Relaxed structures: Sc2MnAgC

One point defect at a time was put into Sc2MnAgC: Sc vacancy; Mn vacancy; Ag vacancy. The perfect cell has 30 atoms. Its lattice was held, and the atoms relaxed.

Sc2MnAgC (P4/mmm), spin-polarized, not the ground state, relaxed in r2SCAN:
{"group": "P4/mmm", "cell": {"a": 4.566, "c": 3.939}, "sites": [["Ag", "1c", 0.5, 0.5, 0], ["C", "1b", 0, 0, 0.5], ["Mn", "1a", 0, 0, 0], ["Sc", "2e", 0, 0.5, 0.5]]}

Sc2MnAgC (P4/mmm), spin-polarized, not the ground state, relaxed in r2SCAN+rVV10:
{"group": "P4/mmm", "cell": {"a": 4.551, "c": 3.926}, "sites": [["Ag", "1c", 0.5, 0.5, 0], ["C", "1b", 0, 0, 0.5], ["Mn", "1a", 0, 0, 0], ["Sc", "2e", 0, 0.5, 0.5]]}

A neutral Sc vacancy in Sc2MnAgC (P4/mmm), 30-atom cell, spin-polarized, not the ground state, relaxed in r2SCAN:
{"group": "Fmmm", "cell": {"a": 9.132, "b": 9.132, "c": 23.633}, "sites": [["Ag", "8c", 0, 0.25, 0.25], ["Ag", "16m", 0, 0.2413, 0.0838], ["C", "8g", 0.2443, 0, 0.5], ["C", "16n", 0.2486, 0, 0.3341], ["Mn", "8d", 0.25, 0, 0.25], ["Mn", "16n", 0.2329, 0, 0.0814], ["Sc", "4b", 0, 0, 0.5], ["Sc", "8e", 0.25, 0.25, 0], ["Sc", "8i", 0, 0, 0.17], ["Sc", "8i", 0, 0, 0.3382], ["Sc", "16j", 0.25, 0.25, 0.1655]]}

A neutral Sc vacancy in Sc2MnAgC (P4/mmm), 30-atom cell, spin-polarized, not the ground state, relaxed in PBEsol (doubtful):
{"group": "Fmmm", "cell": {"a": 9.071, "b": 9.071, "c": 22.279}, "sites": [["Ag", "8c", 0, 0.25, 0.25], ["Ag", "16m", 0, 0.2393, 0.0813], ["C", "8g", 0.2476, 0, 0], ["C", "16n", 0.2492, 0, 0.1658], ["Mn", "8d", 0.25, 0, 0.25], ["Mn", "16n", 0.2426, 0, 0.0822], ["Sc", "4b", 0, 0, 0.5], ["Sc", "8e", 0.25, 0.25, 0], ["Sc", "8i", 0, 0, 0.169], ["Sc", "8i", 0, 0, 0.338], ["Sc", "16j", 0.25, 0.25, 0.1649]]}

A neutral Sc vacancy in Sc2MnAgC (P4/mmm), 30-atom cell, spin-polarized, not the ground state, relaxed in r2SCAN+rVV10:
{"group": "Fmmm", "cell": {"a": 9.101, "b": 9.101, "c": 23.554}, "sites": [["Ag", "8c", 0, 0.25, 0.25], ["Ag", "16m", 0, 0.2406, 0.0835], ["C", "8g", 0.2452, 0, 0.5], ["C", "16n", 0.2487, 0, 0.3341], ["Mn", "8d", 0.25, 0, 0.25], ["Mn", "16n", 0.2319, 0, 0.0814], ["Sc", "4b", 0, 0, 0.5], ["Sc", "8e", 0.25, 0.25, 0], ["Sc", "8i", 0, 0, 0.1702], ["Sc", "8i", 0, 0, 0.3385], ["Sc", "16j", 0.25, 0.25, 0.1655]]}

A neutral Mn vacancy in Sc2MnAgC (P4/mmm), 30-atom cell, spin-polarized, not the ground state, relaxed in r2SCAN:
{"group": "I4/mmm", "cell": {"a": 6.457, "c": 23.633}, "sites": [["Ag", "4c", 0, 0.5, 0], ["Ag", "8g", 0, 0.5, 0.1665], ["C", "4e", 0, 0, 0.0839], ["C", "4e", 0, 0, 0.2509], ["C", "4e", 0, 0, 0.417], ["Mn", "2b", 0, 0, 0.5], ["Mn", "4e", 0, 0, 0.1667], ["Mn", "4e", 0, 0, 0.3343], ["Sc", "8f", 0.25, 0.25, 0.25], ["Sc", "16m", 0.2464, 0.2464, 0.0821]]}

A neutral Mn vacancy in Sc2MnAgC (P4/mmm), 30-atom cell, spin-polarized, not the ground state, relaxed in PBEsol (doubtful):
{"group": "I4/mmm", "cell": {"a": 6.414, "c": 22.279}, "sites": [["Ag", "4c", 0, 0.5, 0], ["Ag", "8g", 0, 0.5, 0.1671], ["C", "4e", 0, 0, 0.0872], ["C", "4e", 0, 0, 0.2496], ["C", "4e", 0, 0, 0.4171], ["Mn", "2b", 0, 0, 0.5], ["Mn", "4e", 0, 0, 0.1676], ["Mn", "4e", 0, 0, 0.3337], ["Sc", "8f", 0.25, 0.25, 0.25], ["Sc", "16m", 0.25, 0.25, 0.0846]]}

A neutral Mn vacancy in Sc2MnAgC (P4/mmm), 30-atom cell, spin-polarized, not the ground state, relaxed in r2SCAN+rVV10:
{"group": "I4/mmm", "cell": {"a": 6.435, "c": 23.554}, "sites": [["Ag", "4c", 0, 0.5, 0], ["Ag", "8g", 0, 0.5, 0.1664], ["C", "4e", 0, 0, 0.0835], ["C", "4e", 0, 0, 0.2508], ["C", "4e", 0, 0, 0.4171], ["Mn", "2b", 0, 0, 0.5], ["Mn", "4e", 0, 0, 0.1665], ["Mn", "4e", 0, 0, 0.3343], ["Sc", "8f", 0.25, 0.25, 0.25], ["Sc", "16m", 0.2464, 0.2464, 0.0819]]}

A neutral Ag vacancy in Sc2MnAgC (P4/mmm), 30-atom cell, spin-polarized, not the ground state, relaxed in r2SCAN:
{"group": "I4/mmm", "cell": {"a": 6.457, "c": 23.633}, "sites": [["Ag", "2b", 0, 0, 0.5], ["Ag", "4e", 0, 0, 0.1657], ["Ag", "4e", 0, 0, 0.3342], ["C", "4d", 0, 0.5, 0.25], ["C", "8g", 0, 0.5, 0.0823], ["Mn", "4c", 0, 0.5, 0], ["Mn", "8g", 0, 0.5, 0.1662], ["Sc", "8f", 0.25, 0.25, 0.25], ["Sc", "16m", 0.2492, 0.2492, 0.0825]]}

A neutral Ag vacancy in Sc2MnAgC (P4/mmm), 30-atom cell, spin-polarized, not the ground state, relaxed in PBEsol:
{"group": "I4/mmm", "cell": {"a": 6.414, "c": 22.279}, "sites": [["Ag", "2b", 0, 0, 0.5], ["Ag", "4e", 0, 0, 0.165], ["Ag", "4e", 0, 0, 0.336], ["C", "4d", 0, 0.5, 0.25], ["C", "8g", 0, 0.5, 0.0817], ["Mn", "4c", 0, 0.5, 0], ["Mn", "8g", 0, 0.5, 0.1654], ["Sc", "8f", 0.25, 0.25, 0.25], ["Sc", "16m", 0.2472, 0.2472, 0.078]]}

A neutral Ag vacancy in Sc2MnAgC (P4/mmm), 30-atom cell, spin-polarized, not the ground state, relaxed in r2SCAN+rVV10:
{"group": "I4/mmm", "cell": {"a": 6.435, "c": 23.554}, "sites": [["Ag", "2b", 0, 0, 0.5], ["Ag", "4e", 0, 0, 0.1658], ["Ag", "4e", 0, 0, 0.3342], ["C", "4d", 0, 0.5, 0.25], ["C", "8g", 0, 0.5, 0.0823], ["Mn", "4c", 0, 0.5, 0], ["Mn", "8g", 0, 0.5, 0.1662], ["Sc", "8f", 0.25, 0.25, 0.25], ["Sc", "16m", 0.249, 0.249, 0.0824]]}
